Relaxed structures: MnFe2Pt2Ni7

In MnFe2Pt2Ni7, every Ni atom was replaced by Co or Pd. Each began in the structure of MnFe2Pt2Ni7, and the atoms and the lattice relaxed within its symmetry.

MnFe2Pt2Pd7 (Pmm2), held on the lattice of MnFe2Pt2Ni7, spin-polarized, relaxed in PBE:
{"group": "Pmm2", "cell": {"a": 3.643, "b": 3.671, "c": 10.888}, "sites": [["Fe", "1a", 0, 0, 0.669], ["Fe", "1a", 0, 0, 0.999], ["Mn", "1a", 0, 0, 0.3319], ["Pd", "1b", 0, 0.5, 0.1626], ["Pd", "1b", 0, 0.5, 0.5031], ["Pd", "1b", 0, 0.5, 0.8342], ["Pd", "1c", 0.5, 0, 0.163], ["Pd", "1c", 0.5, 0, 0.8341], ["Pd", "1d", 0.5, 0.5, 0.6697], ["Pd", "1d", 0.5, 0.5, 0.9984], ["Pt", "1c", 0.5, 0, 0.5031], ["Pt", "1d", 0.5, 0.5, 0.332]]}
